Crystal record: BeCdZnTe2Se (C2)

This crystal was derived from MgCdZnSe3 (Imm2; itself made from ZnSe by substitution) by replacing 66.7% of the Se by Te in an ordered pattern, then replacing Mg by Be.

How was it computed?
Structure relaxed by r2SCAN in our DFT code. Also run on that structure: the hybrid HSE06 (VASP). Relaxed separately: PBEsol (our DFT code).

Computing times, on virtual CPUs of a shared AMD EPYC server
Method | k-points | One run
r2SCAN (our DFT code) | 4×4×4 | 2 min on 1 CPU
PBEsol (our DFT code) | 4×4×4 | 1.6 min on 1 CPU
HSE06 (VASP) | 2×2×2 | not given
One run is the wall time to compute the 12-atom cell from scratch, at fixed geometry with those k-points, plus any analysis of its bands, orbitals and charges, which differs between methods.

Spin-orbit coupling is left out of the properties listed below, though the crystal holds Te.

What does the calculation predict?
Property | Method and value
Band gap (eV) | r2SCAN gives 1.73, HSE06 gives 2.13, PBEsol gives 1.22
Formation energy (eV/atom) | r2SCAN gives −0.577, PBEsol gives −0.424
Volume per atom (Å³) | r2SCAN gives 26.46, PBEsol gives 25.77
Mean static permittivity | r2SCAN gives 10.1
Bulk modulus (GPa) | PBEsol gives 54
Harmonic-mean electron mass (m_e) | r2SCAN gives 0.146, PBEsol gives 0.117

In r2SCAN the gap is direct; the valence edge is mainly Te p.

What is known of its stability?
At 0 K, r2SCAN finds no imaginary vibration at the zone centre.

Where are the atoms?
The crystal is monoclinic, C2 (No. 5), with a = 5.898 Å, b = 18.252 Å, c = 5.899 Å, β = 90.3°. Its sites are Be 4c (0.237, 0.9251, 0.232); Zn 4c (0.232, 0.0746, 0.751); Te 2a (0, 0.3505, 0), 2b (0, 0.8534, 1/2), 2b (0, 0.4934, 1/2), 2a (0, 0.6575, 0); Se 2a (0, 0.9936, 0), 2b (0, 0.1525, 1/2); Cd 4c (0.238, 0.2498, 0.270).